Computed properties of Mn2HfMoO8 (Cmmm)

Mn2HfMoO8 was derived from Mn2HfWO8 (Cmmm) by replacing W by Mo.

Structure relaxed by PBEsol in the program VASP. Also run on that structure: the hybrid HSE06 (VASP). Relaxed separately: the machine-learned potential MACE-MPA-0.

Computing times, on virtual CPUs of a shared Intel Xeon server
Method | k-points | One run
PBEsol (VASP) | 5×5×4 | 2.7 min on 2 CPUs
r2SCAN (VASP) | 5×5×4 | 3.1 min on 6 CPUs
HSE06 (VASP) | 3×3×2 | 8.7 min on 16 CPUs
HSE12s (VASP) | 3×3×2 | 6.4 min on 16 CPUs
MACE-MPA-0 | n/a | under 1 s on 1 CPU
One run is the wall time to compute the 12-atom cell from scratch, at fixed geometry with those k-points, plus any analysis of its bands, orbitals and charges, which differs between methods.

The formation energy's elemental references include antiferromagnetic fcc Mn. The spins were started parallel, and another order may lie lower.

Formation energy (eV/atom): PBEsol gives −2.261
Spin moment per atom (μB): PBEsol gives 0.44, HSE06 gives 0.67
Volume per atom (Å³): PBEsol gives 10.41, MACE-MPA-0 gives 11.96
Bulk modulus (GPa): PBEsol gives 235, MACE-MPA-0 gives 147
Shear modulus (GPa): PBEsol gives 110, MACE-MPA-0 gives 71
Debye temperature from elasticity (K): PBEsol gives 612, MACE-MPA-0 gives 501

It has no band gap in PBEsol. PBEsol+DMFT in the program w2dynamics has no result, as it moved more charge than its fixed density allows.

At 0 K, PBEsol finds no imaginary vibration at the zone centre.

The crystal is orthorhombic (Cmmm). Its primitive cell in POSCAR format:
Mn2HfMoO8
1.0
3.2339 -3.2594 0
3.2339 3.2594 0
0 0 5.9242
O Mn Hf Mo
8 2 1 1
Direct
0.1839 0.1839 0
0.8161 0.8161 0
0.1939 0.1939 0.5
0.8061 0.8061 0.5
0.707 0.293 0.2628
0.293 0.707 0.7372
0.293 0.707 0.2628
0.707 0.293 0.7372
0 0 0.252
0 0 0.748
0.5 0.5 0
0.5 0.5 0.5

Hf has 6 O at 2.04 to 2.06 Å; Mn has 6 O at 1.91 to 1.93 Å; Mo has 6 O at 1.95 to 1.98 Å.